Relaxed structures: Re2MoO9

Biaxial strain was applied to Re2MoO9 in the (110) plane. Positive strain is tensile. The atoms and the rest of the lattice relaxed, so that the only stress is the imposed one.

Re2MoO9 (P4/mmm), +1.5% biaxial strain in the (110) plane, relaxed in LDA (VASP):
{"group": "Cmmm", "cell": {"a": 5.245, "b": 5.389, "c": 11.443}, "sites": [["Mo", "2a", 0, 0, 0], ["O", "2d", 0, 0, 0.5], ["O", "4e", 0.25, 0.25, 0], ["O", "4k", 0, 0, 0.1696], ["O", "8m", 0.25, 0.25, 0.3345], ["Re", "4k", 0, 0, 0.3331]]}

Re2MoO9 (P4/mmm), +3% biaxial strain in the (110) plane, relaxed in LDA (VASP):
{"group": "Cmmm", "cell": {"a": 5.183, "b": 5.469, "c": 11.612}, "sites": [["Mo", "2a", 0, 0, 0], ["O", "2d", 0, 0, 0.5], ["O", "4e", 0.25, 0.25, 0], ["O", "4k", 0, 0, 0.1703], ["O", "8m", 0.25, 0.25, 0.3346], ["Re", "4k", 0, 0, 0.3331]]}

Re2MoO9 (P4/mmm), +4.5% biaxial strain in the (110) plane, relaxed in LDA (VASP):
{"group": "Cmmm", "cell": {"a": 5.123, "b": 5.548, "c": 11.782}, "sites": [["Mo", "2a", 0, 0, 0], ["O", "2d", 0, 0, 0.5], ["O", "4e", 0.25, 0.25, 0], ["O", "4k", 0, 0, 0.1714], ["O", "8m", 0.25, 0.25, 0.3349], ["Re", "4k", 0, 0, 0.3332]]}

Re2MoO9 (P4/mmm), +4.5% biaxial strain in the (110) plane, other dimensions held, relaxed in LDA (VASP):
{"group": "Cmmm", "cell": {"a": 5.31, "b": 5.548, "c": 11.782}, "sites": [["Mo", "2a", 0, 0, 0], ["O", "2d", 0, 0, 0.5], ["O", "4e", 0.25, 0.25, 0], ["O", "4k", 0, 0, 0.1716], ["O", "8m", 0.25, 0.25, 0.3349], ["Re", "4k", 0, 0, 0.3332]]}
